Relaxed structures: In2PSb

The amount of Sn in In2PSb was varied, by putting it in place of one In atom (next to 1 P and 3 Sb) in cells of 28, 16 and 8 atoms. In each cell the atoms and the lattice relaxed.

Sn substituting for In (next to 1 P and 3 Sb) in In2PSb (R3m), 7.14% Sn, relaxed in PBEsol (VASP):
{"group": "R3", "cell": {"a": 11.659, "c": 21.5}, "sites": [["In", "3a", 0, 0, 0.8498], ["In", "9b", 0.045, 0.2372, 0.0322], ["In", "9b", 0.0484, 0.2399, 0.5151], ["In", "9b", 0.1436, 0.7137, 0.848], ["In", "9b", 0.1468, 0.7165, 0.3663], ["P", "3a", 0, 0, 0.482], ["P", "9b", 0.0473, 0.2381, 0.1504], ["P", "9b", 0.1428, 0.7135, 0.4845], ["Sb", "3a", 0, 0, 0.9813], ["Sb", "9b", 0.0499, 0.238, 0.6471], ["Sb", "9b", 0.1398, 0.7142, 0.9811], ["Sn", "3a", 0, 0, 0.3631]]}

Sn substituting for In (next to 1 P and 3 Sb) in In2PSb (R3m), 12.5% Sn, relaxed in PBEsol (VASP):
{"group": "R3m", "cell": {"a": 8.825, "c": 21.571}, "sites": [["In", "3a", 0, 0, 0.5083], ["In", "9b", 0.0049, 0.5025, 0.9902], ["In", "9b", 0.1678, 0.3356, 0.8427], ["P", "3a", 0, 0, 0.8743], ["P", "9b", 0.1669, 0.3338, 0.2059], ["Sb", "3a", 0, 0, 0.3767], ["Sb", "9b", 0.0072, 0.5036, 0.3767], ["Sn", "3a", 0, 0, 0.994]]}

Sn substituting for In (next to 1 P and 3 Sb) in In2PSb (R3m), 25% Sn, relaxed in PBEsol (VASP):
8
Lattice="2.2183 3.8422 0 -2.2183 3.8422 0 0 2.5614 14.463" pbc="T T T"
In 0 7.684 0.304
P 0 2.561 0.894
In 0 2.561 3.463
Sb 0 5.123 4.526
In 0 5.123 7.353
P 0 7.684 8.029
Sn 0 7.684 10.597
Sb 0 2.561 11.838
